Relaxed structures: Ag2NiSn

The outermost plane of Ni on both faces of a (100) film of Ag2NiSn was replaced by Co, Cu or Au. The film has 16 atoms in its cell. They relaxed, at the in-plane lattice that an earlier step gave it.

A (100) film of Ag2NiSn, about 9 Å thick (on the ordered crystal's own axes), relaxed in PBEsol:
16
Lattice="4.8111 0 0 0 5.8884 0 0 0 19.8284" pbc="T T F"
Sn 3.343 2.857 6.355
Ag 0.903 4.357 6.4
Ag 3.372 5.877 6.481
Ni 1.023 1.509 6.728
Sn 1.494 5.876 8.734
Ag 4.008 1.558 8.761
Ag 1.55 3.011 8.838
Ni 3.922 4.397 8.753
Ag 3.262 0.067 10.99
Ni 0.89 1.453 11.075
Sn 3.317 2.932 11.094
Ag 0.804 4.502 11.067
Ni 3.788 4.453 13.101
Ag 1.44 2.933 13.348
Ag 3.908 1.413 13.429
Sn 1.468 5.801 13.473

A (100) film of Ag2NiSn, about 9 Å thick (on the ordered crystal's own axes), relaxed in r2SCAN:
16
Lattice="4.8111 0 0 0 5.8884 0 0 0 19.8284" pbc="T T F"
Sn 3.383 2.838 6.279
Ag 0.945 4.351 6.31
Ag 3.403 5.861 6.419
Ni 1.055 1.515 6.691
Ag 3.986 1.568 8.732
Sn 1.472 5.874 8.704
Ag 1.539 3.025 8.82
Ni 3.903 4.41 8.753
Ag 3.272 0.081 11.008
Ni 0.908 1.466 11.075
Sn 3.34 2.93 11.124
Ag 0.825 4.513 11.096
Ni 3.756 4.46 13.138
Ag 1.408 2.916 13.41
Ag 3.867 1.407 13.519
Sn 1.428 5.782 13.55

A (100) film of Ag2NiSn, about 9 Å thick (on the ordered crystal's own axes), with Co for the outermost Ni, spin-polarized, relaxed in PBEsol:
16
Lattice="4.8111 0 0 0 5.8884 0 0 0 20.1149" pbc="T T F"
Sn 3.389 2.841 6.496
Ag 0.951 4.377 6.523
Ag 3.407 5.871 6.618
Co 1.033 1.501 6.837
Ag 4.009 1.559 8.925
Ni 3.918 4.4 8.899
Sn 1.5 5.884 8.865
Ag 1.551 3.009 8.964
Ag 3.26 0.065 11.151
Ni 0.893 1.455 11.216
Sn 3.311 2.94 11.249
Ag 0.802 4.503 11.19
Co 3.778 4.445 13.278
Ag 1.404 2.927 13.497
Ag 3.86 1.433 13.591
Sn 1.422 5.785 13.619

A (100) film of Ag2NiSn, about 9 Å thick (on the ordered crystal's own axes), with Cu for the outermost Ni, relaxed in PBEsol:
16
Lattice="4.8111 0 0 0 5.8884 0 0 0 20.1149" pbc="T T F"
Sn 3.287 2.945 6.487
Ag 0.838 4.424 6.542
Ag 3.282 0.044 6.573
Cu 0.881 1.482 6.727
Ag 3.991 1.498 8.885
Ag 1.517 2.96 8.92
Ni 3.88 4.367 8.927
Sn 1.5 5.834 8.919
Ag 3.294 0.015 11.195
Ni 0.931 1.423 11.188
Sn 3.311 2.89 11.196
Ag 0.82 4.442 11.23
Cu 3.93 4.426 13.388
Ag 1.529 2.988 13.542
Sn 1.524 0.001 13.628
Ag 3.973 1.48 13.572

A (100) film of Ag2NiSn, about 9 Å thick (on the ordered crystal's own axes), with Cu for the outermost Ni, relaxed in r2SCAN:
16
Lattice="4.8111 0 0 0 5.8884 0 0 0 20.1149" pbc="T T F"
Sn 3.326 2.943 6.416
Ag 3.314 0.044 6.494
Ag 0.88 4.422 6.457
Cu 0.919 1.494 6.685
Ag 3.967 1.5 8.849
Ag 1.503 2.96 8.911
Ni 3.853 4.368 8.909
Sn 1.471 5.823 8.897
Ag 3.308 0.016 11.203
Ni 0.958 1.424 11.206
Sn 3.34 2.878 11.218
Ag 0.844 4.444 11.266
Cu 3.892 4.438 13.43
Ag 1.497 2.988 13.62
Ag 3.931 1.478 13.657
Sn 1.485 5.887 13.699

A (100) film of Ag2NiSn, about 9 Å thick (on the ordered crystal's own axes), with Au for the outermost Ni, relaxed in PBEsol:
16
Lattice="4.8111 0 0 0 5.8884 0 0 0 20.1149" pbc="T T F"
Ag 3.255 0.03 6.437
Au 0.864 1.523 6.447
Sn 3.271 3.019 6.496
Ag 0.826 4.505 6.515
Ag 3.938 1.418 8.815
Ag 1.475 2.929 8.919
Ni 3.878 4.341 8.91
Sn 1.476 5.789 8.987
Sn 3.335 2.845 11.128
Ni 0.934 1.397 11.205
Ag 3.336 5.873 11.196
Ag 0.873 4.363 11.3
Sn 1.54 0.074 13.619
Ag 3.985 1.56 13.6
Ag 1.556 2.974 13.678
Au 3.947 4.467 13.668
